Crystal record: HfZnCd (Pma2)

This crystal was modelled from HfZn2 (Fd-3m) by making a 2 + 2 superlattice of Zn and Cd (110) planes.

We optimised the atoms and lattice with plane-wave PBEsol in VASP, keeping the symmetry. For comparison we relaxed it with the machine-learned potential PET-OMat-S.

Computing times, on virtual CPUs of a shared server
Method | k-points | One run
PBEsol (VASP) | 6×6×5 | 3.1 min on 4 CPUs
PET-OMat-S | n/a | under 1 s on 1 CPU
One run is the wall time to compute the 12-atom cell from scratch, at fixed geometry with those k-points, plus any analysis of its bands, orbitals and charges, which differs between methods.

The density of states is a broadened average over interpolated bands, and can be 20% or more from the value at the Fermi level itself. The orbitals' densities at the program's own Fermi level add up to more than the PBEsol density of states. Two such values in three are over 10% too low, and some by half. A review of the runs doubts the density of states, as the average over energy may be far from the value at the Fermi level itself, and can even change the other way.

Formation energy (eV/atom): PBEsol gives −0.044, PET-OMat-S gives −0.022
Volume per atom (Å³): PBEsol gives 18.00, PET-OMat-S gives 18.94
Bulk modulus (GPa): PET-OMat-S gives 99
Density of states within 0.4 eV of E_F (states/eV per atom): PBEsol gives 0.91

It has no band gap in PBEsol, and the states at the Fermi level are mainly Hf d.

At 0 K, PET-OMat-S finds no imaginary vibration in a supercell of 48 atoms.

The crystal is orthorhombic, Pma2 (No. 28), with a = 5.365 Å, b = 7.528 Å, c = 5.348 Å. Its sites are Cd 2c (1/4, 0.741, 0.243), 2a (0, 0, 0.518); Zn 2c (1/4, 0.736, 0.750), 2b (0, 1/2, 0.980); Hf 2c (1/4, 0.135, 0.001), 2c (1/4, 0.381, 0.508).